Relaxed structures: Sr3In2As4

In Sr3In2As4, every In atom was replaced by Al, Ga or Tl. Each began in the structure of Sr3In2As4, and the atoms and the lattice relaxed within its symmetry.

Sr3Al2As4 (C2/m), relaxed in PBEsol:
{"group": "C2/m", "cell": {"a": 14.022, "b": 4.164, "c": 9.673, "beta": 124.7}, "sites": [["Al", "4i", 0.1885, 0.5, 0.3496], ["As", "4i", 0.1013, 0, 0.4014], ["As", "4i", 0.1852, 0.5, 0.0999], ["Sr", "2a", 0, 0, 0], ["Sr", "4i", 0.126, 0.5, 0.7442]]}

Sr3Al2As4 (C2/m), relaxed in HSE06:
{"group": "C2/m", "cell": {"a": 14.353, "b": 4.224, "c": 10.365, "beta": 127.69}, "sites": [["Al", "4i", 0.196, 0.5, 0.3505], ["As", "4i", 0.1034, 0, 0.3814], ["As", "4i", 0.1919, 0.5, 0.1157], ["Sr", "2a", 0, 0, 0], ["Sr", "4i", 0.1198, 0.5, 0.7683]]}

Sr3Ga2As4 (C2/m), relaxed in PBEsol:
{"group": "C2/m", "cell": {"a": 13.892, "b": 4.181, "c": 9.659, "beta": 124.52}, "sites": [["As", "4i", 0.1016, 0, 0.4038], ["As", "4i", 0.1869, 0.5, 0.0957], ["Ga", "4i", 0.1845, 0.5, 0.3433], ["Sr", "2a", 0, 0, 0], ["Sr", "4i", 0.1223, 0.5, 0.7371]]}

Sr3Ga2As4 (C2/m), relaxed in HSE06:
{"group": "C2/m", "cell": {"a": 14.431, "b": 4.254, "c": 10.597, "beta": 128.96}, "sites": [["As", "4i", 0.1048, 0, 0.3784], ["As", "4i", 0.1941, 0.5, 0.1154], ["Ga", "4i", 0.1952, 0.5, 0.3443], ["Sr", "2a", 0, 0, 0], ["Sr", "4i", 0.1162, 0.5, 0.772]]}

Sr3Ga2As4 (C2/m), held on the lattice of Sr3In2As4, relaxed in PBEsol:
{"group": "C2/m", "cell": {"a": 14.432, "b": 4.34, "c": 10.841, "beta": 128.9}, "sites": [["As", "4i", 0.1065, 0, 0.3737], ["As", "4i", 0.1963, 0.5, 0.1185], ["Ga", "4i", 0.1978, 0.5, 0.3453], ["Sr", "2a", 0, 0, 0], ["Sr", "4i", 0.1156, 0.5, 0.7802]]}

Sr3Ga2As4 (C2/m), held on the lattice of Sr3In2As4, relaxed in HSE06:
{"group": "C2/m", "cell": {"a": 14.782, "b": 4.378, "c": 11.329, "beta": 130.56}, "sites": [["As", "4i", 0.1103, 0, 0.366], ["As", "4i", 0.2013, 0.5, 0.1281], ["Ga", "4i", 0.2048, 0.5, 0.3482], ["Sr", "2a", 0, 0, 0], ["Sr", "4i", 0.1149, 0.5, 0.7909]]}
